Ag3BiO3 (R3c)

This crystal was built from Ag3AsO3 (R3c; itself made from Ag3AsS3 by substitution) by replacing As by Bi.

How was it computed?
We optimised the atoms and lattice with plane-wave PBEsol in VASP, keeping the symmetry. We then ran the hybrid HSE06@PBE (GPAW) on the result. For comparison we relaxed it with the machine-learned potential MACE-MPA-0.

Computing times, on virtual CPUs of a shared server
Method | k-points | One run
PBEsol (VASP) | 5×5×5 | not given
mBJ (VASP) | 5×5×5 | not given
HSE06@PBE (GPAW) | 3×3×3 | 4.9 min on 8 CPUs
MACE-MPA-0 | n/a | under 1 s on 1 CPU
One run is the wall time to compute the 14-atom cell from scratch, at fixed geometry with those k-points, plus any analysis of its bands, orbitals and charges, which differs between methods.

The cell's proportions changed by 29% as it relaxed. The HSE06@PBE k-mesh misses a band edge, which was reached by a step of 0.11 eV along the PBEsol bands. Spin-orbit coupling is left out of the properties listed below, though the crystal holds Bi.

Where are the atoms?
The crystal is trigonal (R3c). Its primitive cell in fractional coordinates:
a, b, c = 6.154, 6.154, 6.154 Å; α, β, γ = 97.02°, 97.02°, 97.02°
O 0.6114 0.2562 0.5861
O 0.2562 0.5861 0.6114
O 0.7562 0.1114 0.0861
O 0.5861 0.6114 0.2562
O 0.0861 0.7562 0.1114
O 0.1114 0.0861 0.7562
Bi 0.3663 0.3663 0.3663
Bi 0.8663 0.8663 0.8663
Ag 0.4105 0.6139 0.9374
Ag 0.9105 0.4374 0.1139
Ag 0.6139 0.9374 0.4105
Ag 0.4374 0.1139 0.9105
Ag 0.9374 0.4105 0.6139
Ag 0.1139 0.9105 0.4374

What is known of its stability?
At 0 K, MACE-MPA-0 finds no imaginary vibration at the zone centre.

What does the calculation predict?
Method | Band gap (eV) | Formation energy (eV/atom) | Volume per atom (Å³) | Bulk modulus (GPa)
PBEsol | 1.62 | −0.446 | 16.24 | n/a
HSE06@PBE | 2.73 | n/a | n/a | n/a
MACE-MPA-0 | n/a | −0.527 | 18.15 | 23

In PBEsol the gap is nearly direct; the valence edge is mainly Ag d and O p.